Hexagonal Ga2SbBr from first principles

Ga2SbBr was derived from Ga2SbCl (P-6m2; itself made from GaSe by substitution) by replacing Cl by Br.

Method
rev-vdW-DF2: plane-wave DFT (VASP), gave the structure

Computing times, on virtual CPUs of a shared server
Method | k-points | One run
rev-vdW-DF2 (VASP) | 11×11×2 | 3.3 min on 8 CPUs
One run is the wall time to compute the 8-atom cell from scratch, at fixed geometry with those k-points, plus any analysis of its bands, orbitals and charges, which differs between methods.

A machine-learned potential finds that this structure, once disturbed, distorts and gains at least 85 meV per atom. The density of states is a broadened average over interpolated bands, and can be 20% or more from the value at the Fermi level itself. The formation energy's elemental references include the Br2 molecule.

Properties
Property | rev-vdW-DF2
Formation energy (eV/atom) | −0.206
Volume per atom (Å³) | 30.34
Density of states at E_F (states/eV per atom) | 0.23

It has no band gap in rev-vdW-DF2, and the states at the Fermi level are mainly Sb p and Ga p. Local-orbital LDA in the program SIESTA disagrees on the volume per atom, giving 27.80 Å³.

Structure
The crystal is hexagonal (P-6m2). Its primitive cell in fractional coordinates:
a, b, c = 3.727, 3.727, 20.172 Å; α, β, γ = 90°, 90°, 120°
Br 0.6667 0.3333 0.8162
Br 0.6667 0.3333 0.1838
Ga 0 0 0.0978
Ga 0 0 0.9022
Ga 0.6667 0.3333 0.4393
Ga 0.6667 0.3333 0.5607
Sb 0.3333 0.6667 0.6461
Sb 0.3333 0.6667 0.3539